Monoclinic La2Al2TeSeS2 from first principles

La2Al2TeSeS2 was modelled from LaGaSe2 (Pmc21) by replacing 25% of the Se by Te in an ordered pattern, then replacing Ga by Al, then replacing 66.7% of the Se by S in an ordered pattern.

How was it computed?
Our DFT code relaxed the cell in r2SCAN, with our DFT code's soft PAW datasets, plane waves to 500 eV, Gaussian smearing of 0.1 eV. A copy was also relaxed with the hybrid HSE06 (VASP) and PBEsol (our DFT code).

Computing times, on virtual CPUs of a shared AMD EPYC server
Method | k-points | One run
r2SCAN (our DFT code) | 10×7×5 | 2.2 min on 2 CPUs
PBEsol (our DFT code) | 10×7×5 | 1.7 min on 1 CPU
HSE06 (VASP) | 4×3×2 | not given
One run is the wall time to compute the 8-atom cell from scratch, at fixed geometry with those k-points, plus any analysis of its bands, orbitals and charges, which differs between methods. Semilocal runs correct the energies, forces and stresses of HSE06 (VASP) for a coarse k-mesh, and a single run's time leaves them out.

Spin-orbit coupling is left out of the properties listed below, though the crystal holds Te. The formation energy's elemental references include the S8 molecule. The HSE06 k-mesh is coarse, which can put its gap about 0.05 eV off. The density of states is a broadened average over interpolated bands, and can be 20% or more from the value at the Fermi level itself.

Where are the atoms?
The crystal is monoclinic (Pm). Its primitive cell in POSCAR format:
La2Al2TeSeS2
1.0
4.0936 0 0
0 5.9669 0.0054
0 0.0078 8.0121
Al Te Se S La
2 1 1 2 2
Direct
0.5 0.4984 0.1483
0.5 0.5115 0.6744
0 0.3797 0.3648
0 0.6145 0.8606
0.5 0.1254 0.7207
0.5 0.8752 0.2146
0 0.1197 0.9979
0 0.8754 0.5069

What does the calculation predict?
Property | Method and value
Band gap (eV) | r2SCAN gives 0.12, HSE06 gives 0.26, PBEsol gives 0.00
Formation energy (eV/atom) | r2SCAN gives −1.555, HSE06 gives −1.527, PBEsol gives −1.395
Volume per atom (Å³) | r2SCAN gives 24.46, HSE06 gives 24.02, PBEsol gives 23.21
Bulk modulus (GPa) | PBEsol gives 66
Density of states within 0.4 eV of E_F (states/eV per atom) | PBEsol gives 0.13

What is known of its stability?
At 0 K, r2SCAN finds no imaginary vibration at the zone centre. Its r2SCAN energy of mixing from La2Al2TeSe3 and La2Al2TeS3 in the Pm structure is −8 meV/atom.